Trigonal Li3Ni4ZnO8 from first principles

The starting structure is that of Li3MgNi4O8 (R-3m), with Mg replaced by Zn.

VASP relaxed the atoms and the lattice in PBE+U, with PBE PAW potentials (Li_sv, O, Ni_pv, Zn), a 520 eV cutoff, Gaussian smearing of 0.05 eV, U = 6.2 eV on Ni d and 5×5×5 k-points along the computed cell's own vectors. r2SCAN was run once at that geometry, with no U, from the same starting spins. The spins are collinear and spin–orbit coupling is left out, so no moment has an orbital part. An atom's moment is the part within a sphere round it, so the atoms' moments needn't add up to the cell's. In a test, such moments on V to Ni lay typically 0.2 to 0.4 μB from measured ordered moments. In a test, a search of spin orders like the one below ended with antiparallel spins for three in four known antiferromagnets, and with parallel ones for seven in eight ferromagnets.

Computing times, on virtual CPUs of a shared Intel Xeon server
Method | k-points | Work | Runs | Total CPU time
PBE+U (VASP) | 5×5×5 | 1 cell of 16 atoms, relaxed | 12 | 3.5 h
r2SCAN (VASP) | 5×5×5 | 1 cell of 16 atoms, fixed geometry | 1 | 20 min
A total includes any relaxation, mostly from another method's geometry, and further runs for band edges, spin states, other properties or references, whose cells and meshes can differ.

A machine-learned potential finds that the relaxed structure, once disturbed, distorts and gains about 6 meV per atom or more. In a metal, r2SCAN tends to overstate moments. The PBE+U formation energy is against the pure elements, each relaxed by the same method but with no U on Ni. It includes the fitted corrections of Wang et al. (2021) that the Materials Project uses: −0.687 eV for each O and −2.541 eV for each Ni. In a test on known compounds, such values lay typically 0.05 eV per atom from measured enthalpies, and over 0.18 in one case of ten. It doesn't show whether the crystal is stable against other compounds.

The crystal is trigonal (R-3m). Its 16-atom cell in extended XYZ format, in Å:
16
Lattice="2.9288 1.6909 4.8191 -2.9288 1.6909 4.8191 0 -3.3818 4.8191" pbc="T T T"
Li -1.464 0.845 2.41
Li 1.464 0.845 2.41
Li 0 -1.691 2.41
O 1.462 -0.844 8.482
O -1.462 0.844 5.975
O 1.462 0.844 5.975
O 0 0 3.781
O 0 0 10.677
O -1.462 -0.844 8.482
O 0 -1.688 5.975
O 0 1.688 8.482
Ni 1.464 -0.845 4.819
Ni 0 0 0
Ni -1.464 -0.845 4.819
Ni 0 1.691 4.819
Zn 0 0 7.229

Spin moments in μB, in the same order of atoms:
PBE+U: 0.00 0.00 0.00 −0.09 −0.09 −0.09 −0.23 −0.23 −0.09 −0.09 −0.09 1.52 1.60 1.52 1.52 −0.04
r2SCAN: 0.00 0.00 0.00 0.05 0.05 0.05 −0.08 −0.08 0.05 0.05 0.05 1.15 1.30 1.15 1.15 0.00

Net spin moment of the 16-atom cell: PBE+U gives 5.00 μB, r2SCAN gives 5.00 μB
Formation energy: PBE+U gives −1.492 eV/atom
Volume: PBE+U gives 8.95 Å³ per atom

In PBE+U the state given has parallel spins, and no gap or one of under 0.1 eV. Its spins started with sizes of 3 μB on Ni. The crystal was first relaxed from a start with parallel spins, and two other patterns of signs were then tried at that geometry. The first state is the one given. The nearest other had antiparallel spins that don't cancel, with a net moment of 2.48 μB for this cell, and lay 22 meV per atom of Ni above it. An order that wasn't tried may lie lower. The relaxation kept the symmetry of the atoms and their starting spins. Any distortions of under 0.02 Å were then averaged out.